Relaxed structures: Hf2ZrAl

In Hf2ZrAl, one Hf atom in 16 (next to 4 Al, 6 Hf and 2 Zr) was replaced by Sc or Ta. All runs used one cell of 32 atoms, in which the atoms and the lattice relaxed.

Hf2ZrAl (Pmm2), relaxed in r2SCAN (VASP):
{"group": "Pmm2", "cell": {"a": 3.15, "b": 4.972, "c": 5.332}, "sites": [["Al", "1c", 0.5, 0, 0.4923], ["Hf", "1b", 0, 0.5, 0.3543], ["Hf", "1d", 0.5, 0.5, 0.8387], ["Zr", "1a", 0, 0, 0.9813]]}

Hf2ZrAl (Pmm2), relaxed in LDA (VASP):
{"group": "Pmm2", "cell": {"a": 3.051, "b": 4.935, "c": 5.236}, "sites": [["Al", "1c", 0.5, 0, 0.4913], ["Hf", "1b", 0, 0.5, 0.3518], ["Hf", "1d", 0.5, 0.5, 0.84], ["Zr", "1a", 0, 0, 0.9835]]}

Sc substituting for Hf (next to 4 Al, 6 Hf and 2 Zr) in Hf2ZrAl (Pmm2), 1 in 16, relaxed in r2SCAN (VASP):
{"group": "Imm2", "cell": {"a": 9.936, "b": 12.61, "c": 10.689}, "sites": [["Al", "8e", 0.2496, 0.3741, 0.0033], ["Al", "8e", 0.2498, 0.1249, 0.0032], ["Hf", "2a", 0, 0, 0.0727], ["Hf", "2b", 0, 0.5, 0.0733], ["Hf", "2b", 0, 0.5, 0.572], ["Hf", "4d", 0, 0.1254, 0.3303], ["Hf", "4d", 0, 0.1267, 0.832], ["Hf", "4d", 0, 0.2496, 0.0731], ["Hf", "4d", 0, 0.2526, 0.5738], ["Hf", "4d", 0, 0.3749, 0.8311], ["Hf", "4d", 0, 0.3755, 0.3306], ["Sc", "2a", 0, 0, 0.573], ["Zr", "4c", 0.2496, 0.5, 0.7588], ["Zr", "4c", 0.2497, 0, 0.7604], ["Zr", "8e", 0.2498, 0.2499, 0.2591]]}

Sc substituting for Hf (next to 4 Al, 6 Hf and 2 Zr) in Hf2ZrAl (Pmm2), 1 in 16, relaxed in LDA (VASP):
{"group": "Imm2", "cell": {"a": 9.859, "b": 12.211, "c": 10.492}, "sites": [["Al", "8e", 0.2498, 0.125, 0.0038], ["Al", "8e", 0.2498, 0.3741, 0.0042], ["Hf", "2a", 0, 0, 0.0737], ["Hf", "2b", 0, 0.5, 0.0745], ["Hf", "2b", 0, 0.5, 0.5732], ["Hf", "4d", 0, 0.1255, 0.3292], ["Hf", "4d", 0, 0.1264, 0.8312], ["Hf", "4d", 0, 0.2493, 0.0741], ["Hf", "4d", 0, 0.2526, 0.5745], ["Hf", "4d", 0, 0.3752, 0.3298], ["Hf", "4d", 0, 0.3753, 0.8303], ["Sc", "2a", 0, 0, 0.5739], ["Zr", "4c", 0.2496, 0, 0.7595], ["Zr", "4c", 0.2497, 0.5, 0.7584], ["Zr", "8e", 0.25, 0.2496, 0.258]]}

Ta substituting for Hf (next to 4 Al, 6 Hf and 2 Zr) in Hf2ZrAl (Pmm2), 1 in 16, relaxed in r2SCAN (VASP):
{"group": "Imm2", "cell": {"a": 9.942, "b": 12.551, "c": 10.622}, "sites": [["Al", "8e", 0.2481, 0.1228, 0.5049], ["Al", "8e", 0.2498, 0.3755, 0.5035], ["Hf", "2a", 0, 0, 0.0721], ["Hf", "2b", 0, 0.5, 0.0736], ["Hf", "2b", 0, 0.5, 0.5736], ["Hf", "4d", 0, 0.1217, 0.3333], ["Hf", "4d", 0, 0.1248, 0.8276], ["Hf", "4d", 0, 0.2471, 0.5736], ["Hf", "4d", 0, 0.2499, 0.0724], ["Hf", "4d", 0, 0.374, 0.8306], ["Hf", "4d", 0, 0.3755, 0.3311], ["Ta", "2a", 0, 0, 0.5722], ["Zr", "4c", 0.2479, 0, 0.7562], ["Zr", "4c", 0.2497, 0.5, 0.7585], ["Zr", "8e", 0.2488, 0.2492, 0.2604]]}

Ta substituting for Hf (next to 4 Al, 6 Hf and 2 Zr) in Hf2ZrAl (Pmm2), 1 in 16, relaxed in LDA (VASP):
{"group": "Imm2", "cell": {"a": 9.845, "b": 12.182, "c": 10.45}, "sites": [["Al", "8e", 0.2479, 0.1225, 0.5053], ["Al", "8e", 0.2497, 0.3752, 0.5039], ["Hf", "2a", 0, 0, 0.073], ["Hf", "2b", 0, 0.5, 0.0748], ["Hf", "2b", 0, 0.5, 0.5745], ["Hf", "4d", 0, 0.1224, 0.3329], ["Hf", "4d", 0, 0.1241, 0.8274], ["Hf", "4d", 0, 0.2468, 0.5748], ["Hf", "4d", 0, 0.2503, 0.0734], ["Hf", "4d", 0, 0.3746, 0.8302], ["Hf", "4d", 0, 0.3748, 0.3307], ["Ta", "2a", 0, 0, 0.5738], ["Zr", "4c", 0.2482, 0, 0.7555], ["Zr", "4c", 0.2497, 0.5, 0.7568], ["Zr", "8e", 0.2491, 0.2494, 0.2592]]}
